Relaxed structures: Cu

One point defect at a time was put into pure Cu: Cu vacancy; Cu interstitial; N interstitial. The perfect cell has 27 atoms. Its lattice was held, and the atoms relaxed.

A neutral Cu interstitial in Cu (Fm-3m), 27-atom cell, relaxed in r2SCAN (VASP):
{"group": "Fm-3m", "cell": {"a": 10.745}, "sites": [["Cu", "4a", 0, 0, 0], ["Cu", "4b", 0, 0, 0.5], ["Cu", "24e", 0, 0, 0.302], ["Cu", "32f", 0.1659, 0.1659, 0.3341], ["Cu", "48h", 0, 0.1679, 0.1679]]}

A neutral N interstitial in Cu (Fm-3m), 27-atom cell, relaxed in r2SCAN (VASP):
{"group": "Fm-3m", "cell": {"a": 10.745}, "sites": [["Cu", "4a", 0, 0, 0], ["Cu", "24e", 0, 0, 0.3226], ["Cu", "32f", 0.168, 0.168, 0.332], ["Cu", "48h", 0, 0.1663, 0.1663], ["N", "4b", 0, 0, 0.5]]}
